Monoclinic In2Ga3As3N2 from first principles

In2Ga3As3N2 was modelled from In2Ga3As5 (C2; itself made from GaAs by substitution) by replacing 40% of the As by N in an ordered pattern.

The geometry is from PBEsol (420 eV cutoff) under symmetry constraints. Single-point runs followed with the hybrid HSE06+D3(BJ). Values from the machine-learned potential PET-MAD-S 1.6 and r2SCAN follow a separate relaxation.

Computing times, on virtual CPUs of a shared Intel Xeon (Granite Rapids) server
Method | k-points | One run
PBEsol | 5×5×4 | 2.3 min on 1 CPU
r2SCAN | 5×5×4 | 2.3 min on 1 CPU
HSE06+D3(BJ) | 3×3×2 | 6 min on 1 CPU
PET-MAD-S 1.6 | n/a | under 1 s on 1 CPU
One run is the wall time to compute the 10-atom cell from scratch, at fixed geometry with those k-points, plus any analysis of its bands, orbitals and charges, which differs between methods.

The HSE06+D3(BJ) k-mesh misses a band edge, which was reached by a step of 0.23 eV along the PBEsol bands.

The crystal is monoclinic (C2). Its primitive cell in extended XYZ format, in Å:
10
Lattice="5.9695 -2.7202 -0.0091 5.9695 2.7202 -0.0091 -5.9788 0 5.9072" pbc="T T T"
Ga -0.871 -1.365 4.122
Ga 6.832 -1.365 1.767
Ga 2.98 -2.074 2.945
As 5.97 2.664 -0.009
As 4.704 -0.381 2.436
As 1.257 -0.381 3.453
N 8.388 -0.291 1.281
N -2.427 -0.291 4.608
In 2.013 1.063 5.466
In 3.948 1.063 0.423

In has 2 As at 2.59 to 2.61 and 2 N at 2.23 Å.

At 0 K, PBEsol finds no imaginary vibration at the zone centre. Its PBEsol energy of mixing from In2Ga3As5 and In2Ga3N5 in the C2 structure is +113 meV/atom.

Property | PBEsol | HSE06+D3(BJ) | PET-MAD-S 1.6 | r2SCAN
Band gap (eV) | 0.00 | 0.49 | n/a | n/a
Formation energy (eV/atom) | −0.171 | n/a | −0.276 | −0.281
Volume per atom (Å³) | 19.16 | n/a | 19.33 | 19.28
Bulk modulus (GPa) | 90 | n/a | 87 | n/a

It has no band gap in PBEsol.